Relaxed structures: Ni2GaS3

In Ni2GaS3, every Ni atom was replaced by Pd or Pt. Each began in the structure of Ni2GaS3, and the atoms and the lattice relaxed within its symmetry.

Ni2GaS3 (Cm), relaxed in PBEsol (GPAW):
{"group": "Cm", "cell": {"a": 6.19, "b": 10.672, "c": 6.08, "beta": 105.68}, "sites": [["Ga", "4b", 0.0662, 0.3304, 0.0056], ["Ni", "2a", 0.0814, 0, 0.0893], ["Ni", "2a", 0.1585, 0.5, 0.4985], ["Ni", "4b", 0.0748, 0.1333, 0.4688], ["S", "2a", 0.2307, 0.5, 0.8823], ["S", "2a", 0.3062, 0, 0.4101], ["S", "4b", 0.18, 0.1488, 0.8622], ["S", "4b", 0.2211, 0.3135, 0.3928]]}

Pd2GaS3 (Cm), relaxed in PBEsol (GPAW):
{"group": "Cm", "cell": {"a": 6.449, "b": 11.247, "c": 6.5, "beta": 107.43}, "sites": [["Ga", "4b", 0.1129, 0.3307, 0.9937], ["Pd", "2a", 0.1078, 0, 0.8982], ["Pd", "2a", 0.4984, 0, 0.5279], ["Pd", "4b", 0.1046, 0.1308, 0.5326], ["S", "2a", 0.3553, 0.5, 0.578], ["S", "2a", 0.4753, 0, 0.113], ["S", "4b", 0.4619, 0.1928, 0.6229], ["S", "4b", 0.4939, 0.3424, 0.1229]]}

Pt2GaS3 (Cm), relaxed in PBEsol (GPAW):
{"group": "Cm", "cell": {"a": 6.506, "b": 11.179, "c": 6.535, "beta": 108.29}, "sites": [["Ga", "4b", 0.0633, 0.3318, 0.0054], ["Pt", "2a", 0.0706, 0, 0.1078], ["Pt", "2a", 0.1811, 0.5, 0.4599], ["Pt", "4b", 0.0742, 0.1317, 0.4677], ["S", "2a", 0.2066, 0.5, 0.8871], ["S", "2a", 0.3299, 0, 0.4294], ["S", "4b", 0.1794, 0.155, 0.8757], ["S", "4b", 0.2194, 0.3052, 0.3785]]}

Pt2GaS3 (Cm), held on the lattice of Ni2GaS3, relaxed in r2SCAN (VASP):
{"group": "Cm", "cell": {"a": 6.214, "b": 10.728, "c": 6.155, "beta": 106.28}, "sites": [["Ga", "4b", 0.1252, 0.3323, 0.0043], ["Pt", "2a", 0.0992, 0, 0.8909], ["Pt", "2a", 0.4823, 0, 0.5132], ["Pt", "4b", 0.1061, 0.1335, 0.5276], ["S", "2a", 0.3389, 0.5, 0.5586], ["S", "2a", 0.4675, 0, 0.1068], ["S", "4b", 0.4664, 0.1952, 0.6356], ["S", "4b", 0.5, 0.3422, 0.1283]]}

Pt2GaS3 (Cm), held on the lattice of Ni2GaS3, relaxed in PBEsol (GPAW):
{"group": "Cm", "cell": {"a": 6.191, "b": 10.672, "c": 6.08, "beta": 105.7}, "sites": [["Ga", "4b", 0.1335, 0.3354, 0.0008], ["Pt", "2a", 0.1066, 0, 0.892], ["Pt", "2a", 0.4772, 0, 0.5208], ["Pt", "4b", 0.0991, 0.1324, 0.5209], ["S", "2a", 0.3333, 0.5, 0.5666], ["S", "2a", 0.4684, 0, 0.1172], ["S", "4b", 0.0108, 0.1563, 0.1281], ["S", "4b", 0.4556, 0.1985, 0.6325]]}
